Relaxed structures: InAlGa2O6

In InAlGa2O6, a fraction x of the Ga atoms was replaced by Sc. Every composition used one cell of 10 atoms with 2 of these sites, and the atoms and the lattice relaxed.

InScAlGaO6 (R3), relaxed in PBE (VASP):
{"group": "R3", "cell": {"a": 5.183, "c": 14.134}, "sites": [["Al", "3a", 0, 0, 0.8478], ["Ga", "3a", 0, 0, 0.1502], ["In", "3a", 0, 0, 0.3617], ["O", "9b", 0.0244, 0.7225, 0.7558], ["O", "9b", 0.0323, 0.3417, 0.9115], ["Sc", "3a", 0, 0, 0.6384]]}
